Crystal record: Pt6TaGeSi (P-6)

This crystal was modelled from Pt6Ge2Si (P-6; itself made from Pt2Ge by substitution) by replacing 50% of the Ge by Ta in an ordered pattern.

Method
We optimised the atoms and lattice with plane-wave PBEsol in Quantum ESPRESSO, keeping the symmetry. For comparison we relaxed it with the machine-learned potential PET-OMAD-S.

Computing times, on virtual CPUs of a shared server
Method | k-points | One run
PBEsol (Quantum ESPRESSO) | 5×5×9 | 2.5 min on 4 CPUs
r2SCAN (VASP) | 5×5×9 | not given
PET-OMAD-S | n/a | under 1 s on 1 CPU
One run is the wall time to compute the 9-atom cell from scratch, at fixed geometry with those k-points, plus any analysis of its bands, orbitals and charges, which differs between methods.

The density of states is a broadened average over interpolated bands, and can be 20% or more from the value at the Fermi level itself.

Properties
Method | Formation energy (eV/atom) | Volume per atom (Å³) | Bulk modulus (GPa) | Density of states within 0.4 eV of E_F (states/eV per atom)
PBEsol | −0.448 | 15.41 | n/a | 0.36
PET-OMAD-S | −0.483 | 15.32 | 213 | n/a

It has no band gap in PBEsol.

Stability
At 0 K, PET-OMAD-S finds no imaginary vibration in a supercell of 18 atoms.

Structure
data_Pt6TaGeSi
_symmetry_space_group_name_H-M 'P-6'
_symmetry_Int_Tables_number 174
_cell_length_a 6.945
_cell_length_b 6.945
_cell_length_c 3.322
_cell_angle_alpha 90
_cell_angle_beta 90
_cell_angle_gamma 120
loop_
_atom_site_label
_atom_site_fract_x
_atom_site_fract_y
_atom_site_fract_z
Si1 0.6667 0.3333 0
Ta1 0.3333 0.6667 0
Ge1 0 0 0.5
Pt1 0.0093 0.6282 0.5
Pt2 0.2988 0.0176 0